Li4V2Ga (Pbam)

The starting structure is that of Mn2Ga5 (P4/mbm), with Mn replaced by V, and the Ga on one of its sites replaced by Li.

VASP relaxed the atoms and the lattice in PBE, with PBE PAW potentials (Li_sv, V_pv, Ga_d), a 520 eV cutoff, Gaussian smearing of 0.1 eV and 5×3×3 k-points along the computed cell's own vectors. The spins are collinear and spin–orbit coupling is left out, so no moment has an orbital part. An atom's moment is the part within a sphere round it, so the atoms' moments needn't add up to the cell's. In a test, such moments on V to Ni lay typically 0.2 to 0.4 μB from measured ordered moments. In a test, a search of spin orders like the one below ended with antiparallel spins for three in four known antiferromagnets, and with parallel ones for seven in eight ferromagnets.

Computing times, on virtual CPUs of a shared Intel Xeon server
Method | k-points | Work | Runs | Total CPU time
PBE (VASP) | 5×3×3 | 1 cell of 28 atoms, relaxed | 12 | 9.1 h
A total includes any relaxation, mostly from another method's geometry, and further runs for band edges, spin states, other properties or references, whose cells and meshes can differ.

A machine-learned potential finds that the relaxed structure, once disturbed, distorts and gains about 123 meV per atom or more. The PBE formation energy is against the pure elements, each relaxed by the same method, and has no fitted corrections. In a test on known compounds, such values lay typically 0.05 eV per atom from measured enthalpies, and over 0.18 in one case of ten.

The crystal is orthorhombic (Pbam). Its 28-atom cell in POSCAR format:
Li4V2Ga
1.0
0 0 5.1544
10.1009 0 0
0 9.8769 0
Li V Ga
16 8 4
Direct
0 0.569 0.7075
0 0.431 0.2925
0 0.069 0.7925
0 0.931 0.2075
0 0.2853 0.5725
0 0.7147 0.4275
0 0.2147 0.0725
0 0.7853 0.9275
0.5 0.569 0.7075
0.5 0.431 0.2925
0.5 0.069 0.7925
0.5 0.931 0.2075
0.5 0.2853 0.5725
0.5 0.7147 0.4275
0.5 0.2147 0.0725
0.5 0.7853 0.9275
0.25 0.6642 0.1623
0.25 0.3358 0.8377
0.25 0.1642 0.3377
0.25 0.8358 0.6623
0.75 0.6642 0.1623
0.75 0.3358 0.8377
0.75 0.1642 0.3377
0.75 0.8358 0.6623
0 0.5 0
0 0 0.5
0.5 0.5 0
0.5 0 0.5

Spin moments in μB, in the same order of atoms:
PBE: 0.00 0.00 0.00 0.00 0.00 0.00 0.00 0.00 0.00 0.00 0.00 0.00 0.00 0.00 0.00 0.00 2.15 −2.15 2.15 −2.15 −2.15 2.15 −2.15 2.15 0.00 0.00 0.00 0.00

Net spin moment of the 28-atom cell: PBE gives 0.00 μB
Formation energy: PBE gives 0.317 eV/atom
Volume: PBE gives 18.37 Å³ per atom

In PBE the state given has antiparallel spins that cancel, and no gap or one of under 0.1 eV. Its spins started with sizes of 2.5 μB on V. The cell was doubled to hold this order. The crystal was first relaxed from a start with parallel spins, and two other patterns of signs were then tried at that geometry. The lower lay 94 meV per atom of V below the first state, so it was relaxed in its turn and is the one given. The first had parallel spins, with a net moment of 24.18 μB for this cell. An order that wasn't tried may lie lower. The relaxation kept the symmetry of the atoms and their starting spins. Any distortions of under 0.02 Å were then averaged out. The crystal started in the space group P4/mbm and ended in Pbam. That change may belong to this one state at 0 K, and need not be seen in a sample.

As the formation energy is positive, the crystal is unstable against its elements in this method.